Relaxed structures: Ba5Ge2Bi

One point defect at a time was put into Ba5Ge2Bi: Ge vacancy; Ge interstitial. The perfect cell has 32 atoms. Its lattice was held, and the atoms relaxed.

A neutral Ge vacancy in Ba5Ge2Bi (I4/mcm), 32-atom cell, relaxed in r2SCAN:
{"group": "Cmm2", "cell": {"a": 12.568, "b": 16.28, "c": 12.568}, "sites": [["Ba", "4d", 0.2354, 0, 0.99], ["Ba", "4d", 0.2445, 0.5, 0.5016], ["Ba", "4e", 0, 0.1373, 0.4217], ["Ba", "4e", 0, 0.1407, 0.0837], ["Ba", "4e", 0, 0.3598, 0.9155], ["Ba", "4e", 0, 0.3615, 0.5803], ["Ba", "8f", 0.1688, 0.3661, 0.2515], ["Ba", "8f", 0.1718, 0.139, 0.747], ["Bi", "4c", 0.25, 0.25, 0.4964], ["Bi", "4c", 0.25, 0.25, 0.9996], ["Ge", "2a", 0, 0, 0.6394], ["Ge", "2a", 0, 0, 0.8593], ["Ge", "2b", 0, 0.5, 0.3795], ["Ge", "4d", 0.1128, 0.5, 0.7545], ["Ge", "4d", 0.1148, 0, 0.2506]]}

A neutral Ge vacancy in Ba5Ge2Bi (I4/mcm), 32-atom cell, relaxed in PBEsol:
{"group": "Cmm2", "cell": {"a": 12.386, "b": 15.877, "c": 12.386}, "sites": [["Ba", "4d", 0.2343, 0, 0.9888], ["Ba", "4d", 0.2457, 0.5, 0.502], ["Ba", "4e", 0, 0.1391, 0.4224], ["Ba", "4e", 0, 0.1412, 0.0827], ["Ba", "4e", 0, 0.3592, 0.9182], ["Ba", "4e", 0, 0.3598, 0.5804], ["Ba", "8f", 0.17, 0.3659, 0.2506], ["Ba", "8f", 0.1728, 0.1404, 0.747], ["Bi", "4c", 0.25, 0.25, 0.0002], ["Bi", "4c", 0.25, 0.25, 0.4955], ["Ge", "2a", 0, 0, 0.6394], ["Ge", "2a", 0, 0, 0.8589], ["Ge", "2b", 0, 0.5, 0.3786], ["Ge", "4d", 0.1123, 0.5, 0.7549], ["Ge", "4d", 0.1134, 0, 0.2515]]}

A neutral Ge interstitial in Ba5Ge2Bi (I4/mcm), 32-atom cell, relaxed in r2SCAN:
33
Lattice="-4.4436 4.4436 8.14 4.4436 -4.4436 8.14 8.8872 8.8872 0" pbc="T T T"
Ba 2.83 1.732 2.077
Ba 6.238 7.286 2.431
Bi 4.295 4.551 3.926
Bi 0.063 0.157 4.085
Ba 5.51 1.16 5.4
Ba 2.856 7.393 5.843
Ba 2.755 -1.595 5.886
Ba 1.579 3.007 5.884
Ba 6.004 10.541 5.902
Ba 7.407 5.97 6.014
Ge 7.249 2.899 6.889
Ba 4.424 -4.354 8.04
Ge 5.303 -0.97 8.045
Ba -0.004 0.074 8.04
Ba 8.852 0.258 7.979
Ge 3.38 0.953 8.045
Ba 4.608 4.502 7.979
Ge -0.957 3.58 8.079
Ge 0.987 5.524 8.14
Ge 5.407 8.01 8.088
Ge 3.473 9.944 8.088
Ge 10.04 5.69 8.289
Ge 8.28 3.93 8.799
Ba 6.084 1.734 10.004
Ba 1.639 2.924 10.217
Ba 6.015 10.552 10.318
Ba 2.936 -1.414 10.416
Ba 2.894 7.431 10.408
Ba 7.192 6.332 10.571
Bi 4.458 4.389 12.066
Bi 0.064 0.157 12.225
Ba 2.914 1.673 14.024
Ba 5.876 7.501 14.154

A neutral Ge interstitial in Ba5Ge2Bi (I4/mcm), 32-atom cell, relaxed in PBEsol:
33
Lattice="-4.3792 4.3792 7.9385 4.3792 -4.3792 7.9385 8.7583 8.7583 0" pbc="T T T"
Ba 2.775 1.717 2.063
Ba 6.127 7.208 2.374
Bi 4.268 4.492 3.854
Bi 0.058 0.135 3.994
Ba 5.37 1.083 5.199
Ba 2.714 -1.573 5.722
Ba 1.542 2.984 5.713
Ba 2.83 7.302 5.666
Ba 5.906 10.377 5.733
Ba 7.279 5.925 5.844
Ge 7.132 2.845 6.6
Ge 5.229 -0.949 7.844
Ba 0.001 0.096 7.836
Ba 8.73 0.231 7.771
Ge 3.338 0.942 7.844
Ba 4.518 4.443 7.771
Ge -0.94 3.531 7.901
Ge 5.326 7.894 7.915
Ge 3.423 9.797 7.915
Ge 0.985 5.457 7.976
Ge 9.896 5.609 8.085
Ge 8.137 3.85 8.527
Ba 5.993 1.706 9.778
Ba 1.625 2.867 10.002
Ba 5.938 10.409 10.098
Ba 2.899 -1.388 10.206
Ba 2.85 7.322 10.225
Ba 7.116 6.219 10.313
Bi 4.4 4.36 11.792
Bi 0.042 0.15 11.933
Ba 2.892 1.634 13.651
Ba 5.832 7.371 13.782
Ba 0.004 0.094 15.774
